Relaxed structures: Ca2Nb2O7

In Ca2Nb2O7, one O atom in 28 (next to 4 Ca) was replaced by C or Si. All runs used one cell of 44 atoms, in which the atoms and the lattice relaxed.

C substituting for O (next to 4 Ca) in Ca2Nb2O7 (Fd-3m), 1 in 28, spin-polarized, relaxed in r2SCAN (VASP):
{"group": "P-4m2", "cell": {"a": 7.398, "c": 10.508}, "sites": [["C", "1a", 0, 0, 0], ["Ca", "4j", 0, 0.2601, 0.8644], ["Ca", "4k", 0.2517, 0.5, 0.6213], ["Nb", "4j", 0, 0.2504, 0.3755], ["Nb", "4k", 0.2494, 0.5, 0.1247], ["O", "1c", 0.5, 0.5, 0.5], ["O", "2e", 0, 0, 0.312], ["O", "2f", 0.5, 0.5, 0.1911], ["O", "2g", 0, 0.5, 0.0554], ["O", "2g", 0, 0.5, 0.4422], ["O", "2g", 0, 0.5, 0.7416], ["O", "4h", 0.3087, 0.3087, 0], ["O", "4i", 0.1934, 0.1934, 0.5], ["O", "8l", 0.1924, 0.3076, 0.2502]]}

C substituting for O (next to 4 Ca) in Ca2Nb2O7 (Fd-3m), 1 in 28, spin-polarized, relaxed in PBEsol (Quantum ESPRESSO):
{"group": "P-4m2", "cell": {"a": 7.369, "c": 10.464}, "sites": [["C", "1a", 0, 0, 0], ["Ca", "4j", 0, 0.261, 0.8635], ["Ca", "4k", 0.2517, 0.5, 0.6207], ["Nb", "4j", 0, 0.2502, 0.3753], ["Nb", "4k", 0.2492, 0.5, 0.1246], ["O", "1c", 0.5, 0.5, 0.5], ["O", "2e", 0, 0, 0.31], ["O", "2f", 0.5, 0.5, 0.1913], ["O", "2g", 0, 0.5, 0.0542], ["O", "2g", 0, 0.5, 0.4428], ["O", "2g", 0, 0.5, 0.7415], ["O", "4h", 0.3079, 0.3079, 0], ["O", "4i", 0.1939, 0.1939, 0.5], ["O", "8l", 0.1932, 0.3067, 0.2502]]}

Si substituting for O (next to 4 Ca) in Ca2Nb2O7 (Fd-3m), 1 in 28, spin-polarized, relaxed in r2SCAN (VASP):
{"group": "P-4m2", "cell": {"a": 7.447, "c": 10.668}, "sites": [["Ca", "4j", 0, 0.2607, 0.8306], ["Ca", "4k", 0.259, 0.5, 0.6186], ["Nb", "4j", 0, 0.2531, 0.3768], ["Nb", "4k", 0.2501, 0.5, 0.1238], ["O", "1c", 0.5, 0.5, 0.5], ["O", "2e", 0, 0, 0.3159], ["O", "2f", 0.5, 0.5, 0.1942], ["O", "2g", 0, 0.5, 0.0644], ["O", "2g", 0, 0.5, 0.4405], ["O", "2g", 0, 0.5, 0.723], ["O", "4h", 0.3153, 0.3153, 0], ["O", "4i", 0.1929, 0.1929, 0.5], ["O", "8l", 0.1936, 0.3061, 0.2526], ["Si", "1a", 0, 0, 0]]}

Si substituting for O (next to 4 Ca) in Ca2Nb2O7 (Fd-3m), 1 in 28, spin-polarized, relaxed in PBEsol (Quantum ESPRESSO):
{"group": "P-4m2", "cell": {"a": 7.418, "c": 10.647}, "sites": [["Ca", "4j", 0, 0.2574, 0.8247], ["Ca", "4k", 0.2607, 0.5, 0.6193], ["Nb", "4j", 0, 0.2539, 0.3769], ["Nb", "4k", 0.2512, 0.5, 0.124], ["O", "1c", 0.5, 0.5, 0.5], ["O", "2e", 0, 0, 0.3146], ["O", "2f", 0.5, 0.5, 0.1978], ["O", "2g", 0, 0.5, 0.07], ["O", "2g", 0, 0.5, 0.4414], ["O", "2g", 0, 0.5, 0.7226], ["O", "4h", 0.3155, 0.3155, 0], ["O", "4i", 0.1927, 0.1927, 0.5], ["O", "8l", 0.1948, 0.3044, 0.2532], ["Si", "1a", 0, 0, 0]]}
